Relaxed structures: CaPbSn2Te4

The Sn and Pb atoms of CaPbSn2Te4 were arranged in different patterns on the sites that they share. All patterns used one cell of 16 atoms with 6 of these sites, and the atoms and the lattice relaxed.

CaPbSn2Te4 (P2/m), relaxed in HSE06 (VASP):
{"group": "P2/m", "cell": {"a": 7.864, "b": 4.533, "c": 7.874, "beta": 109.41}, "sites": [["Ca", "1a", 0, 0, 0], ["Pb", "1e", 0.5, 0.5, 0], ["Sn", "1f", 0, 0.5, 0.5], ["Sn", "1g", 0.5, 0, 0.5], ["Te", "2m", 0.2442, 0, 0.7449], ["Te", "2n", 0.2468, 0.5, 0.2525]]}

CaPbSn2Te4 (P2/m), relaxed in PBEsol (VASP):
{"group": "P2/m", "cell": {"a": 7.778, "b": 4.482, "c": 7.796, "beta": 109.38}, "sites": [["Ca", "1a", 0, 0, 0], ["Pb", "1e", 0.5, 0.5, 0], ["Sn", "1f", 0, 0.5, 0.5], ["Sn", "1g", 0.5, 0, 0.5], ["Te", "2m", 0.2438, 0, 0.7448], ["Te", "2n", 0.2464, 0.5, 0.2523]]}

CaPbSn2Te4 (Cmmm), relaxed in HSE06 (VASP):
{"group": "Cmmm", "cell": {"a": 9.081, "b": 12.837, "c": 4.53}, "sites": [["Ca", "2a", 0, 0, 0], ["Pb", "2b", 0, 0.5, 0], ["Sn", "4f", 0.25, 0.25, 0.5], ["Te", "4h", 0.2451, 0, 0.5], ["Te", "4i", 0, 0.2475, 0]]}

CaPbSn2Te4 (Cmmm), relaxed in PBEsol (VASP):
{"group": "Cmmm", "cell": {"a": 8.986, "b": 12.699, "c": 4.481}, "sites": [["Ca", "2a", 0, 0, 0], ["Pb", "2b", 0, 0.5, 0], ["Sn", "4f", 0.25, 0.25, 0.5], ["Te", "4h", 0.2446, 0, 0.5], ["Te", "4i", 0, 0.2473, 0]]}

CaPbSn2Te4 (Cmmm), relaxed in r2SCAN (VASP):
{"group": "Cmmm", "cell": {"a": 9.105, "b": 12.87, "c": 4.542}, "sites": [["Ca", "2a", 0, 0, 0], ["Pb", "2b", 0, 0.5, 0], ["Sn", "4f", 0.25, 0.25, 0.5], ["Te", "4h", 0.2446, 0, 0.5], ["Te", "4i", 0, 0.2473, 0]]}

CaPbSn2Te4 (Imma), Imma order with 62% unlike pairs, relaxed in PBEsol (VASP):
{"group": "Imma", "cell": {"a": 8.969, "b": 12.712, "c": 9.002}, "sites": [["Ca", "4d", 0.25, 0.25, 0.75], ["Pb", "4a", 0, 0, 0], ["Sn", "4b", 0, 0, 0.5], ["Sn", "4c", 0.25, 0.25, 0.25], ["Te", "4e", 0, 0.25, 0.5005], ["Te", "4e", 0, 0.25, 0.9993], ["Te", "8g", 0.25, 0.0005, 0.75]]}

CaPbSn2Te4 (Imma), Imma order with 62% unlike pairs, relaxed in r2SCAN (VASP):
{"group": "Imma", "cell": {"a": 9.093, "b": 12.883, "c": 9.12}, "sites": [["Ca", "4d", 0.25, 0.25, 0.75], ["Pb", "4b", 0, 0, 0.5], ["Sn", "4a", 0, 0, 0], ["Sn", "4c", 0.25, 0.25, 0.25], ["Te", "4e", 0, 0.25, 0.5009], ["Te", "4e", 0, 0.25, 0.9993], ["Te", "8g", 0.25, 0.0006, 0.75]]}

CaPbSn2Te4 (Imma), Imma order with 46% unlike pairs, relaxed in HSE06 (VASP):
{"group": "Imma", "cell": {"a": 9.069, "b": 9.091, "c": 12.845}, "sites": [["Ca", "4d", 0.25, 0.25, 0.75], ["Pb", "4a", 0, 0, 0], ["Sn", "4b", 0, 0, 0.5], ["Sn", "4c", 0.25, 0.25, 0.25], ["Te", "8h", 0, 0.0003, 0.7472], ["Te", "8i", 0.2446, 0.25, 0.5004]]}

CaPbSn2Te4 (Imma), Imma order with 46% unlike pairs, relaxed in PBEsol (VASP):
{"group": "Imma", "cell": {"a": 8.969, "b": 8.996, "c": 12.708}, "sites": [["Ca", "4d", 0.25, 0.25, 0.75], ["Pb", "4b", 0, 0, 0.5], ["Sn", "4a", 0, 0, 0], ["Sn", "4c", 0.25, 0.25, 0.25], ["Te", "8h", 0, 0.0006, 0.753], ["Te", "8i", 0.2444, 0.25, 0.9995]]}

CaPbSn2Te4 (Imma), Imma order with 46% unlike pairs, relaxed in r2SCAN (VASP):
{"group": "Imma", "cell": {"a": 9.093, "b": 9.114, "c": 12.879}, "sites": [["Ca", "4d", 0.25, 0.25, 0.75], ["Pb", "4b", 0, 0, 0.5], ["Sn", "4a", 0, 0, 0], ["Sn", "4c", 0.25, 0.25, 0.25], ["Te", "8h", 0, 0.0009, 0.7529], ["Te", "8i", 0.2446, 0.25, 0.9994]]}
